Relaxed structures: TaVN2

Hydrostatic pressure was applied to TaVN2. The atoms and the lattice relaxed at each pressure.

TaVN2 (P4/mmm), at 2.5 GPa, relaxed in PBEsol (GPAW):
{"group": "P4/mmm", "cell": {"a": 3.007, "c": 4.24}, "sites": [["N", "1a", 0, 0, 0], ["N", "1d", 0.5, 0.5, 0.5], ["Ta", "1c", 0.5, 0.5, 0], ["V", "1b", 0, 0, 0.5]]}

TaVN2 (P4/mmm), at 5 GPa, relaxed in PBEsol (GPAW):
{"group": "P4/mmm", "cell": {"a": 3.0, "c": 4.231}, "sites": [["N", "1a", 0, 0, 0], ["N", "1d", 0.5, 0.5, 0.5], ["Ta", "1c", 0.5, 0.5, 0], ["V", "1b", 0, 0, 0.5]]}

TaVN2 (P4/mmm), at 10 GPa, relaxed in PBEsol (GPAW):
{"group": "P4/mmm", "cell": {"a": 2.987, "c": 4.213}, "sites": [["N", "1a", 0, 0, 0], ["N", "1d", 0.5, 0.5, 0.5], ["Ta", "1c", 0.5, 0.5, 0], ["V", "1b", 0, 0, 0.5]]}
